Magnetic moments of K3NiO3 (C2/m)

The starting structure is that of Rb3FeO3 (C2/m), with Fe replaced by Ni, and Rb replaced by K.

Method
VASP relaxed the atoms and the lattice in PBE+U, with PBE PAW potentials (O, K_sv, Ni_pv), a 520 eV cutoff, Gaussian smearing of 0.05 eV, U = 6.2 eV on Ni d and 4×4×4 k-points along the computed cell's own vectors. r2SCAN was run once at that geometry, with no U, from the same starting spins. The spins are collinear and spin–orbit coupling is left out, so no moment has an orbital part. An atom's moment is the part within a sphere round it, so the atoms' moments needn't add up to the cell's. In a test, such moments on V to Ni lay typically 0.2 to 0.4 μB from measured ordered moments. In a test, a search of spin orders like the one below ended with antiparallel spins for three in four known antiferromagnets, and with parallel ones for seven in eight ferromagnets.

Computing times, on virtual CPUs of a shared server
Method | k-points | Work | Runs | Total CPU time
PBE+U (VASP) | 4×4×4 | 1 cell of 14 atoms, relaxed | 16 | 6.2 h
r2SCAN (VASP) | 4×4×4 | 1 cell of 14 atoms, fixed geometry | 1 | 28 min
A total includes any relaxation, mostly from another method's geometry, and further runs for band edges, spin states, other properties or references, whose cells and meshes can differ.

The PBE+U formation energy is against the pure elements, each relaxed by the same method but with no U on Ni. It includes the fitted corrections of Wang et al. (2021) that the Materials Project uses: −0.687 eV for each O and −2.541 eV for each Ni. In a test on known compounds, such values lay typically 0.05 eV per atom from measured enthalpies, and over 0.18 in one case of ten. It doesn't show whether the crystal is stable against other compounds.

Structure
The crystal is monoclinic (C2/m). Its 14-atom cell in extended XYZ format, in Å:
14
Lattice="3.6018 -5.5427 0.0833 3.6018 5.5427 0.0833 -1.457 0 6.3236" pbc="T T T"
O 5.559 0 4.318
O 0.188 0 2.173
O 1.001 -1.503 4.894
O 4.746 1.503 1.596
O 1.001 1.503 4.894
O 4.746 -1.503 1.596
K 2.873 2.711 3.245
K 2.873 -2.711 3.245
K 3.602 3.474 0.083
K 3.602 -3.474 0.083
K 3.27 0 5.458
K 2.477 0 1.032
Ni 5.449 0 2.381
Ni 0.298 0 4.109

Spin moments in μB, in the same order of atoms:
PBE+U: 0.00 0.00 −0.24 0.24 −0.24 0.24 0.00 0.00 0.00 0.00 0.00 0.00 1.99 −1.99
r2SCAN: 0.00 0.00 −0.28 0.28 −0.28 0.28 0.00 0.00 0.00 0.00 0.00 0.00 1.82 −1.82

Results
Net spin moment of the 14-atom cell: PBE+U gives 0.00 μB, r2SCAN gives 0.00 μB
Formation energy: PBE+U gives −1.372 eV/atom
Volume: PBE+U gives 18.13 Å³ per atom

In PBE+U the state given has antiparallel spins that cancel, and a gap at the computed k-points. Its spins started with sizes of 1 μB on Ni. The crystal was first relaxed from a start with parallel spins, and two other patterns of signs were then tried at that geometry. The lower lay 11 meV per atom of Ni below the first state, so it was relaxed in its turn and is the one given. The first had parallel spins, with a net moment of 6.00 μB for this cell. An order that wasn't tried may lie lower. The relaxation kept the symmetry of the atoms and their starting spins. Any distortions of under 0.02 Å were then averaged out.